Relaxed structures: ZnS

In ZnS, every S atom was replaced by O, Se or Te. Each began in the structure of ZnS, and the atoms and the lattice relaxed within its symmetry.

ZnO (R3m), relaxed in PBEsol:
{"group": "R3m", "cell": {"a": 3.221, "c": 39.294}, "sites": [["O", "3a", 0, 0, 0.0832], ["O", "3a", 0, 0, 0.2165], ["O", "3a", 0, 0, 0.4833], ["O", "3a", 0, 0, 0.6833], ["O", "3a", 0, 0, 0.9499], ["Zn", "3a", 0, 0, 0.0001], ["Zn", "3a", 0, 0, 0.1334], ["Zn", "3a", 0, 0, 0.2668], ["Zn", "3a", 0, 0, 0.5334], ["Zn", "3a", 0, 0, 0.7334]]}
